Relaxed structures: TiSi3C4

Biaxial strain was applied to TiSi3C4 in the (001) plane. Positive strain is tensile. Indices refer to the conventional cell of the ordered crystal (P-4m2). The atoms and the rest of the lattice relaxed, so that the only stress is the imposed one.

TiSi3C4 (P-4m2), relaxed in PBE (GPAW):
{"group": "P-4m2", "cell": {"a": 3.151, "c": 9.049}, "sites": [["C", "2g", 0, 0.5, 0.141], ["C", "2g", 0, 0.5, 0.6196], ["Si", "1d", 0, 0, 0.5], ["Si", "2f", 0.5, 0.5, 0.2587], ["Ti", "1a", 0, 0, 0]]}

TiSi3C4 (P-4m2), -2% biaxial strain in the (001) plane, relaxed in PBEsol (Quantum ESPRESSO):
{"group": "P-4m2", "cell": {"a": 3.063, "c": 9.117}, "sites": [["C", "2g", 0, 0.5, 0.141], ["C", "2g", 0, 0.5, 0.6197], ["Si", "1d", 0, 0, 0.5], ["Si", "2f", 0.5, 0.5, 0.2589], ["Ti", "1a", 0, 0, 0]]}

TiSi3C4 (P-4m2), -2% biaxial strain in the (001) plane, relaxed in PBE (GPAW):
{"group": "P-4m2", "cell": {"a": 3.088, "c": 9.185}, "sites": [["C", "2g", 0, 0.5, 0.1413], ["C", "2g", 0, 0.5, 0.6196], ["Si", "1d", 0, 0, 0.5], ["Si", "2f", 0.5, 0.5, 0.2591], ["Ti", "1a", 0, 0, 0]]}

TiSi3C4 (P-4m2), -2% biaxial strain in the (001) plane, relaxed in r2SCAN (GPAW):
{"group": "P-4m2", "cell": {"a": 3.074, "c": 9.134}, "sites": [["C", "2g", 0, 0.5, 0.1416], ["C", "2g", 0, 0.5, 0.6195], ["Si", "1d", 0, 0, 0.5], ["Si", "2f", 0.5, 0.5, 0.2593], ["Ti", "1a", 0, 0, 0]]}

TiSi3C4 (P-4m2), -1% biaxial strain in the (001) plane, relaxed in PBEsol (Quantum ESPRESSO):
{"group": "P-4m2", "cell": {"a": 3.094, "c": 9.048}, "sites": [["C", "2g", 0, 0.5, 0.1409], ["C", "2g", 0, 0.5, 0.6197], ["Si", "1d", 0, 0, 0.5], ["Si", "2f", 0.5, 0.5, 0.2587], ["Ti", "1a", 0, 0, 0]]}

TiSi3C4 (P-4m2), -1% biaxial strain in the (001) plane, relaxed in PBE (GPAW):
{"group": "P-4m2", "cell": {"a": 3.119, "c": 9.118}, "sites": [["C", "2g", 0, 0.5, 0.1412], ["C", "2g", 0, 0.5, 0.6196], ["Si", "1d", 0, 0, 0.5], ["Si", "2f", 0.5, 0.5, 0.2589], ["Ti", "1a", 0, 0, 0]]}

TiSi3C4 (P-4m2), -1% biaxial strain in the (001) plane, relaxed in r2SCAN (GPAW):
{"group": "P-4m2", "cell": {"a": 3.105, "c": 9.069}, "sites": [["C", "2g", 0, 0.5, 0.1415], ["C", "2g", 0, 0.5, 0.6195], ["Si", "1d", 0, 0, 0.5], ["Si", "2f", 0.5, 0.5, 0.2591], ["Ti", "1a", 0, 0, 0]]}

TiSi3C4 (P-4m2), +1% biaxial strain in the (001) plane, relaxed in PBEsol (Quantum ESPRESSO):
{"group": "P-4m2", "cell": {"a": 3.157, "c": 8.903}, "sites": [["C", "2g", 0, 0.5, 0.1406], ["C", "2g", 0, 0.5, 0.6197], ["Si", "1d", 0, 0, 0.5], ["Si", "2f", 0.5, 0.5, 0.2582], ["Ti", "1a", 0, 0, 0]]}

TiSi3C4 (P-4m2), +1% biaxial strain in the (001) plane, relaxed in PBE (GPAW):
{"group": "P-4m2", "cell": {"a": 3.182, "c": 8.978}, "sites": [["C", "2g", 0, 0.5, 0.1408], ["C", "2g", 0, 0.5, 0.6196], ["Si", "1d", 0, 0, 0.5], ["Si", "2f", 0.5, 0.5, 0.2584], ["Ti", "1a", 0, 0, 0]]}

TiSi3C4 (P-4m2), +1% biaxial strain in the (001) plane, relaxed in r2SCAN (GPAW):
{"group": "P-4m2", "cell": {"a": 3.168, "c": 8.934}, "sites": [["C", "2g", 0, 0.5, 0.1411], ["C", "2g", 0, 0.5, 0.6196], ["Si", "1d", 0, 0, 0.5], ["Si", "2f", 0.5, 0.5, 0.2586], ["Ti", "1a", 0, 0, 0]]}

TiSi3C4 (P-4m2), +2% biaxial strain in the (001) plane, relaxed in PBEsol (Quantum ESPRESSO):
{"group": "P-4m2", "cell": {"a": 3.188, "c": 8.827}, "sites": [["C", "2g", 0, 0.5, 0.1404], ["C", "2g", 0, 0.5, 0.6198], ["Si", "1d", 0, 0, 0.5], ["Si", "2f", 0.5, 0.5, 0.2579], ["Ti", "1a", 0, 0, 0]]}

TiSi3C4 (P-4m2), +2% biaxial strain in the (001) plane, relaxed in PBE (GPAW):
{"group": "P-4m2", "cell": {"a": 3.214, "c": 8.905}, "sites": [["C", "2g", 0, 0.5, 0.1406], ["C", "2g", 0, 0.5, 0.6197], ["Si", "1d", 0, 0, 0.5], ["Si", "2f", 0.5, 0.5, 0.2581], ["Ti", "1a", 0, 0, 0]]}

TiSi3C4 (P-4m2), +2% biaxial strain in the (001) plane, relaxed in r2SCAN (GPAW):
{"group": "P-4m2", "cell": {"a": 3.199, "c": 8.864}, "sites": [["C", "2g", 0, 0.5, 0.1409], ["C", "2g", 0, 0.5, 0.6196], ["Si", "1d", 0, 0, 0.5], ["Si", "2f", 0.5, 0.5, 0.2583], ["Ti", "1a", 0, 0, 0]]}

TiSi3C4 (P-4m2), +2% biaxial strain in the (001) plane, other dimensions held, relaxed in PBEsol (Quantum ESPRESSO):
{"group": "P-4m2", "cell": {"a": 3.188, "c": 8.976}, "sites": [["C", "2g", 0, 0.5, 0.1404], ["C", "2g", 0, 0.5, 0.6197], ["Si", "1d", 0, 0, 0.5], ["Si", "2f", 0.5, 0.5, 0.2581], ["Ti", "1a", 0, 0, 0]]}

TiSi3C4 (P-4m2), +2% biaxial strain in the (001) plane, other dimensions held, relaxed in PBE (GPAW):
{"group": "P-4m2", "cell": {"a": 3.214, "c": 9.049}, "sites": [["C", "2g", 0, 0.5, 0.1406], ["C", "2g", 0, 0.5, 0.6197], ["Si", "1d", 0, 0, 0.5], ["Si", "2f", 0.5, 0.5, 0.2583], ["Ti", "1a", 0, 0, 0]]}

TiSi3C4 (P-4m2), +2% biaxial strain in the (001) plane, other dimensions held, relaxed in r2SCAN (GPAW):
{"group": "P-4m2", "cell": {"a": 3.199, "c": 9.003}, "sites": [["C", "2g", 0, 0.5, 0.1409], ["C", "2g", 0, 0.5, 0.6196], ["Si", "1d", 0, 0, 0.5], ["Si", "2f", 0.5, 0.5, 0.2585], ["Ti", "1a", 0, 0, 0]]}
